Relaxed structures: InAl3As2Sb2

One point defect at a time was put into InAl3As2Sb2: Sb-on-Al antisite (next to 1 As and 3 Sb); Sb-on-In antisite; Sb vacancy (site 2 of 2). The perfect cell has 32 atoms. Its lattice was held, and the atoms relaxed.

InAl3As2Sb2 (R3m), relaxed in r2SCAN:
{"group": "R3m", "cell": {"a": 4.268, "c": 41.852}, "sites": [["Al", "3a", 0, 0, 0.2529], ["Al", "3a", 0, 0, 0.5001], ["Al", "3a", 0, 0, 0.7471], ["As", "3a", 0, 0, 0.0635], ["As", "3a", 0, 0, 0.3115], ["In", "3a", 0, 0, 0.0001], ["Sb", "3a", 0, 0, 0.5638], ["Sb", "3a", 0, 0, 0.8109]]}

InAl3As2Sb2 (R3m), relaxed in r2SCAN+rVV10:
{"group": "R3m", "cell": {"a": 4.255, "c": 41.693}, "sites": [["Al", "3a", 0, 0, 0.253], ["Al", "3a", 0, 0, 0.4999], ["Al", "3a", 0, 0, 0.747], ["As", "3a", 0, 0, 0.6884], ["As", "3a", 0, 0, 0.9364], ["In", "3a", 0, 0, 0.9999], ["Sb", "3a", 0, 0, 0.1891], ["Sb", "3a", 0, 0, 0.4362]]}

A neutral Sb-on-Al antisite (next to 1 As and 3 Sb) in InAl3As2Sb2 (R3m), 32-atom cell, relaxed in r2SCAN:
{"group": "R3m", "cell": {"a": 8.536, "c": 41.852}, "sites": [["Al", "3a", 0, 0, 0.254], ["Al", "3a", 0, 0, 0.5003], ["Al", "9b", 0.0002, 0.5001, 0.2533], ["Al", "9b", 0.168, 0.3361, 0.8349], ["Al", "9b", 0.1694, 0.3388, 0.0791], ["As", "3a", 0, 0, 0.6836], ["As", "3a", 0, 0, 0.936], ["As", "9b", 0.0002, 0.5001, 0.6878], ["As", "9b", 0.0005, 0.5002, 0.9357], ["In", "3a", 0, 0, 0.9993], ["In", "9b", 0.0047, 0.5023, 0.9985], ["Sb", "3a", 0, 0, 0.1911], ["Sb", "3a", 0, 0, 0.4365], ["Sb", "3a", 0, 0, 0.7478], ["Sb", "9b", 0.0005, 0.5003, 0.1894], ["Sb", "9b", 0.1829, 0.3657, 0.7718]]}

A neutral Sb-on-Al antisite (next to 1 As and 3 Sb) in InAl3As2Sb2 (R3m), 32-atom cell, relaxed in PBEsol:
{"group": "R3m", "cell": {"a": 8.516, "c": 41.706}, "sites": [["Al", "3a", 0, 0, 0.4995], ["Al", "3a", 0, 0, 0.7456], ["Al", "9b", 0.0032, 0.5016, 0.4984], ["Al", "9b", 0.0069, 0.5034, 0.2546], ["Al", "9b", 0.1668, 0.3335, 0.0799], ["As", "3a", 0, 0, 0.0641], ["As", "3a", 0, 0, 0.3154], ["As", "9b", 0.0002, 0.5001, 0.0644], ["As", "9b", 0.1667, 0.3334, 0.646], ["In", "3a", 0, 0, 0.0009], ["In", "9b", 0.1682, 0.3365, 0.3348], ["Sb", "3a", 0, 0, 0.2512], ["Sb", "3a", 0, 0, 0.5634], ["Sb", "3a", 0, 0, 0.8086], ["Sb", "9b", 0.035, 0.5175, 0.5617], ["Sb", "9b", 0.1668, 0.3336, 0.144]]}

A neutral Sb-on-Al antisite (next to 1 As and 3 Sb) in InAl3As2Sb2 (R3m), 32-atom cell, relaxed in r2SCAN+rVV10:
{"group": "R3m", "cell": {"a": 8.511, "c": 41.693}, "sites": [["Al", "3a", 0, 0, 0.4996], ["Al", "3a", 0, 0, 0.7458], ["Al", "9b", 0.0028, 0.5014, 0.4984], ["Al", "9b", 0.0059, 0.5029, 0.2543], ["Al", "9b", 0.1668, 0.3335, 0.0799], ["As", "3a", 0, 0, 0.064], ["As", "3a", 0, 0, 0.3162], ["As", "9b", 0.1668, 0.3336, 0.6457], ["As", "9b", 0.1668, 0.3336, 0.3977], ["In", "3a", 0, 0, 0.0008], ["In", "9b", 0.1688, 0.3377, 0.3348], ["Sb", "3a", 0, 0, 0.252], ["Sb", "3a", 0, 0, 0.5635], ["Sb", "3a", 0, 0, 0.8088], ["Sb", "9b", 0.0331, 0.5166, 0.5616], ["Sb", "9b", 0.1669, 0.3338, 0.1439]]}

A neutral Sb-on-In antisite in InAl3As2Sb2 (R3m), 32-atom cell, spin-polarized, relaxed in r2SCAN:
{"group": "R3m", "cell": {"a": 8.536, "c": 41.852}, "sites": [["Al", "3a", 0, 0, 0.253], ["Al", "3a", 0, 0, 0.4999], ["Al", "3a", 0, 0, 0.7474], ["Al", "9b", 0.0001, 0.5001, 0.5002], ["Al", "9b", 0.0008, 0.5004, 0.252], ["Al", "9b", 0.1676, 0.3351, 0.0815], ["As", "3a", 0, 0, 0.6888], ["As", "3a", 0, 0, 0.9311], ["As", "9b", 0.1668, 0.3336, 0.2696], ["As", "9b", 0.1728, 0.3456, 0.0233], ["In", "9b", 0.1678, 0.3356, 0.3328], ["Sb", "3a", 0, 0, 0.1892], ["Sb", "3a", 0, 0, 0.4371], ["Sb", "3a", 0, 0, 0.9997], ["Sb", "9b", 0.0002, 0.5001, 0.4365], ["Sb", "9b", 0.0014, 0.5007, 0.1887]]}

A neutral Sb-on-In antisite in InAl3As2Sb2 (R3m), 32-atom cell, spin-polarized, relaxed in PBEsol:
{"group": "R3m", "cell": {"a": 8.516, "c": 41.706}, "sites": [["Al", "3a", 0, 0, 0.2528], ["Al", "3a", 0, 0, 0.499], ["Al", "3a", 0, 0, 0.7469], ["Al", "9b", 0.0001, 0.5001, 0.5001], ["Al", "9b", 0.0029, 0.5015, 0.2522], ["Al", "9b", 0.1672, 0.3343, 0.0805], ["As", "3a", 0, 0, 0.0657], ["As", "3a", 0, 0, 0.3115], ["As", "9b", 0.0003, 0.5002, 0.0643], ["As", "9b", 0.0161, 0.508, 0.3108], ["In", "9b", 0.0038, 0.5019, 0.0013], ["Sb", "3a", 0, 0, 0.5623], ["Sb", "3a", 0, 0, 0.8109], ["Sb", "3a", 0, 0, 0.9989], ["Sb", "9b", 0.0002, 0.5001, 0.5639], ["Sb", "9b", 0.0011, 0.5005, 0.8108]]}

A neutral Sb-on-In antisite in InAl3As2Sb2 (R3m), 32-atom cell, spin-polarized, relaxed in r2SCAN+rVV10:
{"group": "R3m", "cell": {"a": 8.511, "c": 41.693}, "sites": [["Al", "3a", 0, 0, 0.2526], ["Al", "3a", 0, 0, 0.5], ["Al", "3a", 0, 0, 0.7469], ["Al", "9b", 0.0017, 0.5009, 0.2519], ["Al", "9b", 0.1667, 0.3334, 0.8331], ["Al", "9b", 0.1672, 0.3344, 0.0812], ["As", "3a", 0, 0, 0.069], ["As", "3a", 0, 0, 0.3112], ["As", "9b", 0.0003, 0.5002, 0.0638], ["As", "9b", 0.0124, 0.5062, 0.3101], ["In", "9b", 0.0024, 0.5012, 0.0005], ["Sb", "3a", 0, 0, 0.0004], ["Sb", "3a", 0, 0, 0.5629], ["Sb", "3a", 0, 0, 0.8108], ["Sb", "9b", 0.1667, 0.3335, 0.8969], ["Sb", "9b", 0.1674, 0.3347, 0.1446]]}

A neutral Sb vacancy (site 2 of 2) in InAl3As2Sb2 (R3m), 32-atom cell, relaxed in r2SCAN:
{"group": "R3m", "cell": {"a": 8.536, "c": 41.852}, "sites": [["Al", "3a", 0, 0, 0.2508], ["Al", "3a", 0, 0, 0.5002], ["Al", "3a", 0, 0, 0.7488], ["Al", "9b", 0.0003, 0.5002, 0.747], ["Al", "9b", 0.1669, 0.3337, 0.5855], ["Al", "9b", 0.1789, 0.3577, 0.8351], ["As", "3a", 0, 0, 0.689], ["As", "3a", 0, 0, 0.9361], ["As", "9b", 0.0001, 0.5001, 0.6883], ["As", "9b", 0.0011, 0.5005, 0.9352], ["In", "3a", 0, 0, 0.9996], ["In", "9b", 0.0004, 0.5002, 0.9995], ["Sb", "3a", 0, 0, 0.4362], ["Sb", "9b", 0.1678, 0.3356, 0.5219], ["Sb", "9b", 0.1685, 0.3371, 0.7709]]}

A neutral Sb vacancy (site 2 of 2) in InAl3As2Sb2 (R3m), 32-atom cell, relaxed in PBEsol:
{"group": "R3m", "cell": {"a": 8.516, "c": 41.706}, "sites": [["Al", "3a", 0, 0, 0.2507], ["Al", "3a", 0, 0, 0.4995], ["Al", "3a", 0, 0, 0.7493], ["Al", "9b", 0.0007, 0.5003, 0.7481], ["Al", "9b", 0.0319, 0.5159, 0.4977], ["Al", "9b", 0.1668, 0.3336, 0.5863], ["As", "3a", 0, 0, 0.064], ["As", "3a", 0, 0, 0.3109], ["As", "9b", 0.1667, 0.3335, 0.6452], ["As", "9b", 0.1671, 0.3343, 0.3983], ["In", "3a", 0, 0, 0.0006], ["In", "9b", 0.1668, 0.3337, 0.334], ["Sb", "3a", 0, 0, 0.5636], ["Sb", "9b", 0.0041, 0.502, 0.8118], ["Sb", "9b", 0.0047, 0.5023, 0.5621]]}

A neutral Sb vacancy (site 2 of 2) in InAl3As2Sb2 (R3m), 32-atom cell, relaxed in r2SCAN+rVV10:
{"group": "R3m", "cell": {"a": 8.511, "c": 41.693}, "sites": [["Al", "3a", 0, 0, 0.251], ["Al", "3a", 0, 0, 0.4997], ["Al", "3a", 0, 0, 0.7496], ["Al", "9b", 0.0004, 0.5002, 0.7478], ["Al", "9b", 0.0276, 0.5138, 0.4979], ["Al", "9b", 0.1668, 0.3335, 0.5863], ["As", "3a", 0, 0, 0.0639], ["As", "3a", 0, 0, 0.311], ["As", "9b", 0.1667, 0.3334, 0.6451], ["As", "9b", 0.1673, 0.3346, 0.3982], ["In", "3a", 0, 0, 0.0005], ["In", "9b", 0.1669, 0.3337, 0.334], ["Sb", "3a", 0, 0, 0.5637], ["Sb", "9b", 0.0029, 0.5015, 0.8115], ["Sb", "9b", 0.0042, 0.5021, 0.5623]]}
